Relaxed structures: Rb3TaSe4

In Rb3TaSe4, every Se atom was replaced by S or Te. Each began in the structure of Rb3TaSe4, and the atoms and the lattice relaxed within its symmetry.

Rb3TaSe4 (I-43m), unstable to distortion according to a learned potential, relaxed in PBEsol (GPAW):
{"group": "I-43m", "cell": {"a": 8.227}, "sites": [["Rb", "6b", 0, 0, 0.5], ["Se", "8c", 0.1689, 0.1689, 0.8311], ["Ta", "2a", 0, 0, 0]]}

Rb3TaSe4 (I-43m), unstable to distortion according to a learned potential, relaxed in r2SCAN (VASP):
{"group": "I-43m", "cell": {"a": 8.35}, "sites": [["Rb", "6b", 0, 0, 0.5], ["Se", "8c", 0.1667, 0.1667, 0.8333], ["Ta", "2a", 0, 0, 0]]}

Rb3TaSe4 (I-43m), unstable to distortion according to a learned potential, relaxed in SCAN (GPAW):
{"group": "I-43m", "cell": {"a": 8.3}, "sites": [["Rb", "6b", 0, 0, 0.5], ["Se", "8c", 0.1671, 0.1671, 0.8329], ["Ta", "2a", 0, 0, 0]]}

Rb3TaSe4 (I-43m), unstable to distortion according to a learned potential, relaxed in AM05 (SIESTA):
{"group": "I-43m", "cell": {"a": 8.379}, "sites": [["Rb", "6b", 0, 0, 0.5], ["Se", "8c", 0.1662, 0.1662, 0.8338], ["Ta", "2a", 0, 0, 0]]}

Rb3TaS4 (I-43m), unstable to distortion according to a learned potential, relaxed in HSE06 (VASP):
{"group": "I-43m", "cell": {"a": 8.127}, "sites": [["Rb", "6b", 0, 0, 0.5], ["S", "8c", 0.1619, 0.1619, 0.8381], ["Ta", "2a", 0, 0, 0]]}

Rb3TaS4 (I-43m), unstable to distortion according to a learned potential, relaxed in PBEsol (GPAW):
{"group": "I-43m", "cell": {"a": 7.967}, "sites": [["Rb", "6b", 0, 0, 0.5], ["S", "8c", 0.1654, 0.1654, 0.8346], ["Ta", "2a", 0, 0, 0]]}

Rb3TaS4 (I-43m), unstable to distortion according to a learned potential, relaxed in r2SCAN (VASP):
{"group": "I-43m", "cell": {"a": 8.072}, "sites": [["Rb", "6b", 0, 0, 0.5], ["S", "8c", 0.1636, 0.1636, 0.8364], ["Ta", "2a", 0, 0, 0]]}

Rb3TaS4 (I-43m), unstable to distortion according to a learned potential, relaxed in SCAN (GPAW):
{"group": "I-43m", "cell": {"a": 8.022}, "sites": [["Rb", "6b", 0, 0, 0.5], ["S", "8c", 0.1639, 0.1639, 0.8361], ["Ta", "2a", 0, 0, 0]]}

Rb3TaS4 (I-43m), unstable to distortion according to a learned potential, relaxed in AM05 (SIESTA):
{"group": "I-43m", "cell": {"a": 8.114}, "sites": [["Rb", "6b", 0, 0, 0.5], ["S", "8c", 0.1624, 0.1624, 0.8376], ["Ta", "2a", 0, 0, 0]]}

Rb3TaTe4 (I-43m), unstable to distortion according to a learned potential, relaxed in PBEsol (GPAW):
{"group": "I-43m", "cell": {"a": 8.694}, "sites": [["Rb", "6b", 0, 0, 0.5], ["Ta", "2a", 0, 0, 0], ["Te", "8c", 0.1737, 0.1737, 0.8263]]}

Rb3TaTe4 (I-43m), unstable to distortion according to a learned potential, relaxed in r2SCAN (VASP):
{"group": "I-43m", "cell": {"a": 8.872}, "sites": [["Rb", "6b", 0, 0, 0.5], ["Ta", "2a", 0, 0, 0], ["Te", "8c", 0.1709, 0.1709, 0.8291]]}

Rb3TaTe4 (I-43m), unstable to distortion according to a learned potential, relaxed in SCAN (GPAW):
{"group": "I-43m", "cell": {"a": 8.815}, "sites": [["Rb", "6b", 0, 0, 0.5], ["Ta", "2a", 0, 0, 0], ["Te", "8c", 0.1712, 0.1712, 0.8288]]}

Rb3TaTe4 (I-43m), unstable to distortion according to a learned potential, relaxed in AM05 (SIESTA):
{"group": "I-43m", "cell": {"a": 8.851}, "sites": [["Rb", "6b", 0, 0, 0.5], ["Ta", "2a", 0, 0, 0], ["Te", "8c", 0.1709, 0.1709, 0.8291]]}

Rb3TaS4 (I-43m), held on the lattice of Rb3TaSe4, relaxed in HSE06 (VASP):
{"group": "I-43m", "cell": {"a": 8.41}, "sites": [["Rb", "6b", 0, 0, 0.5], ["S", "8c", 0.1568, 0.1568, 0.8432], ["Ta", "2a", 0, 0, 0]]}

Rb3TaS4 (I-43m), held on the lattice of Rb3TaSe4, relaxed in PBEsol (GPAW):
{"group": "I-43m", "cell": {"a": 8.227}, "sites": [["Rb", "6b", 0, 0, 0.5], ["S", "8c", 0.1605, 0.1605, 0.8395], ["Ta", "2a", 0, 0, 0]]}

Rb3TaS4 (I-43m), held on the lattice of Rb3TaSe4, relaxed in r2SCAN (VASP):
{"group": "I-43m", "cell": {"a": 8.351}, "sites": [["Rb", "6b", 0, 0, 0.5], ["S", "8c", 0.1585, 0.1585, 0.8415], ["Ta", "2a", 0, 0, 0]]}

Rb3TaS4 (I-43m), held on the lattice of Rb3TaSe4, relaxed in SCAN (GPAW):
{"group": "I-43m", "cell": {"a": 8.3}, "sites": [["Rb", "6b", 0, 0, 0.5], ["S", "8c", 0.1588, 0.1588, 0.8412], ["Ta", "2a", 0, 0, 0]]}

Rb3TaS4 (I-43m), held on the lattice of Rb3TaSe4, relaxed in AM05 (SIESTA):
{"group": "I-43m", "cell": {"a": 8.378}, "sites": [["Rb", "6b", 0, 0, 0.5], ["S", "8c", 0.1576, 0.1576, 0.8424], ["Ta", "2a", 0, 0, 0]]}
